Relaxed structures: PuSb

Biaxial strain was applied to PuSb in the (001) plane. Positive strain is tensile. The atoms and the rest of the lattice relaxed, so that the only stress is the imposed one.

PuSb (Fm-3m), spin-polarized, relaxed in mBEEF (VASP):
{"group": "Fm-3m", "cell": {"a": 6.211}, "sites": [["Pu", "4a", 0, 0, 0], ["Sb", "4b", 0, 0, 0.5]]}

PuSb (Fm-3m), +0.75% biaxial strain in the (001) plane, spin-polarized, relaxed in PBEsol (VASP):
{"group": "I4/mmm", "cell": {"a": 4.37, "c": 6.132}, "sites": [["Pu", "2a", 0, 0, 0], ["Sb", "2b", 0, 0, 0.5]]}

PuSb (Fm-3m), +0.75% biaxial strain in the (001) plane, spin-polarized, relaxed in LDA (our DFT code):
{"group": "I4/mmm", "cell": {"a": 4.338, "c": 6.087}, "sites": [["Pu", "2a", 0, 0, 0], ["Sb", "2b", 0, 0, 0.5]]}

PuSb (Fm-3m), +0.75% biaxial strain in the (001) plane, spin-polarized, relaxed in r2SCAN (our DFT code):
{"group": "I4/mmm", "cell": {"a": 4.507, "c": 6.323}, "sites": [["Pu", "2a", 0, 0, 0], ["Sb", "2b", 0, 0, 0.5]]}

PuSb (Fm-3m), +0.75% biaxial strain in the (001) plane, spin-polarized, relaxed in mBEEF (VASP):
{"group": "I4/mmm", "cell": {"a": 4.424, "c": 6.207}, "sites": [["Pu", "2a", 0, 0, 0], ["Sb", "2b", 0, 0, 0.5]]}

PuSb (Fm-3m), +1.5% biaxial strain in the (001) plane, spin-polarized, relaxed in PBEsol (VASP):
{"group": "I4/mmm", "cell": {"a": 4.403, "c": 6.13}, "sites": [["Pu", "2a", 0, 0, 0], ["Sb", "2b", 0, 0, 0.5]]}

PuSb (Fm-3m), +1.5% biaxial strain in the (001) plane, spin-polarized, relaxed in LDA (our DFT code):
{"group": "I4/mmm", "cell": {"a": 4.37, "c": 6.084}, "sites": [["Pu", "2a", 0, 0, 0], ["Sb", "2b", 0, 0, 0.5]]}

PuSb (Fm-3m), +1.5% biaxial strain in the (001) plane, spin-polarized, relaxed in r2SCAN (our DFT code):
{"group": "I4/mmm", "cell": {"a": 4.54, "c": 6.312}, "sites": [["Pu", "2a", 0, 0, 0], ["Sb", "2b", 0, 0, 0.5]]}

PuSb (Fm-3m), +1.5% biaxial strain in the (001) plane, spin-polarized, relaxed in mBEEF (VASP):
{"group": "I4/mmm", "cell": {"a": 4.457, "c": 6.205}, "sites": [["Pu", "2a", 0, 0, 0], ["Sb", "2b", 0, 0, 0.5]]}

PuSb (Fm-3m), +2.25% biaxial strain in the (001) plane, spin-polarized, relaxed in PBEsol (VASP):
{"group": "I4/mmm", "cell": {"a": 4.435, "c": 6.127}, "sites": [["Pu", "2a", 0, 0, 0], ["Sb", "2b", 0, 0, 0.5]]}

PuSb (Fm-3m), +2.25% biaxial strain in the (001) plane, spin-polarized, relaxed in LDA (our DFT code):
{"group": "I4/mmm", "cell": {"a": 4.402, "c": 6.082}, "sites": [["Pu", "2a", 0, 0, 0], ["Sb", "2b", 0, 0, 0.5]]}

PuSb (Fm-3m), +2.25% biaxial strain in the (001) plane, spin-polarized, relaxed in r2SCAN (our DFT code):
{"group": "I4/mmm", "cell": {"a": 4.574, "c": 6.307}, "sites": [["Pu", "2a", 0, 0, 0], ["Sb", "2b", 0, 0, 0.5]]}

PuSb (Fm-3m), +2.25% biaxial strain in the (001) plane, spin-polarized, relaxed in mBEEF (VASP):
{"group": "I4/mmm", "cell": {"a": 4.49, "c": 6.203}, "sites": [["Pu", "2a", 0, 0, 0], ["Sb", "2b", 0, 0, 0.5]]}

PuSb (Fm-3m), +2.25% biaxial strain in the (001) plane, other dimensions held, spin-polarized, relaxed in PBEsol (VASP):
{"group": "I4/mmm", "cell": {"a": 4.435, "c": 6.134}, "sites": [["Pu", "2a", 0, 0, 0], ["Sb", "2b", 0, 0, 0.5]]}

PuSb (Fm-3m), +2.25% biaxial strain in the (001) plane, other dimensions held, spin-polarized, relaxed in LDA (our DFT code):
{"group": "I4/mmm", "cell": {"a": 4.402, "c": 6.089}, "sites": [["Pu", "2a", 0, 0, 0], ["Sb", "2b", 0, 0, 0.5]]}

PuSb (Fm-3m), +2.25% biaxial strain in the (001) plane, other dimensions held, spin-polarized, relaxed in r2SCAN (our DFT code):
{"group": "I4/mmm", "cell": {"a": 4.574, "c": 6.326}, "sites": [["Pu", "2a", 0, 0, 0], ["Sb", "2b", 0, 0, 0.5]]}

PuSb (Fm-3m), +2.25% biaxial strain in the (001) plane, other dimensions held, spin-polarized, relaxed in mBEEF (VASP):
{"group": "I4/mmm", "cell": {"a": 4.49, "c": 6.21}, "sites": [["Pu", "2a", 0, 0, 0], ["Sb", "2b", 0, 0, 0.5]]}
